Computed properties of Re2SeMoO12 (P4mm)

This crystal was derived from W3MoO12 (P4mm; itself made from WO3 by substitution) by replacing 66.7% of the W by Re in an ordered pattern, then replacing W by Se.

Structure relaxed by PBEsol in the program VASP. Relaxed separately: the machine-learned potential SevenNet-0.

Computing times, on virtual CPUs of a shared server
Method | k-points | One run
PBEsol (VASP) | 7×7×5 | 3.6 min on 4 CPUs
r2SCAN (VASP) | 7×7×5 | 8.4 min on 4 CPUs
SevenNet-0 | n/a | under 1 s on 1 CPU
One run is the wall time to compute the 16-atom cell from scratch, at fixed geometry with those k-points, plus any analysis of its bands, orbitals and charges, which differs between methods.

A machine-learned potential finds that this structure, once disturbed, distorts and gains at least 98 meV per atom.

data_Re2SeMoO12
_symmetry_space_group_name_H-M 'P4mm'
_symmetry_Int_Tables_number 99
_cell_length_a 5.332
_cell_length_b 5.332
_cell_length_c 8.007
_cell_angle_alpha 90
_cell_angle_beta 90
_cell_angle_gamma 90
loop_
_atom_site_label
_atom_site_fract_x
_atom_site_fract_y
_atom_site_fract_z
O1 0.5 0.5 0.254
O2 0 0 0.2527
O3 0.2608 0.2608 0.0145
O4 0.5 0.5 0.7489
O5 0 0 0.7256
O6 0.2488 0.2488 0.4926
Mo1 0.5 0.5 0.4668
Se1 0 0 0.0423
Re1 0.5 0.5 0.9697
Re2 0 0 0.5119

Re has 6 O at 1.71 to 2.28 Å; Mo has 6 O at 1.70 to 2.26 Å; Se has 5 O at 1.68 to 1.98 Å.

Formation energy (eV/atom): PBEsol gives −1.389
Volume per atom (Å³): PBEsol gives 14.23, SevenNet-0 gives 15.18
Highest TO phonon at Γ (cm⁻¹): SevenNet-0 gives 1022

It has no band gap in PBEsol.

At 0 K, local-orbital PBEsol in the program SIESTA finds it unstable, with imaginary vibration at the zone centre (down to 212i cm⁻¹).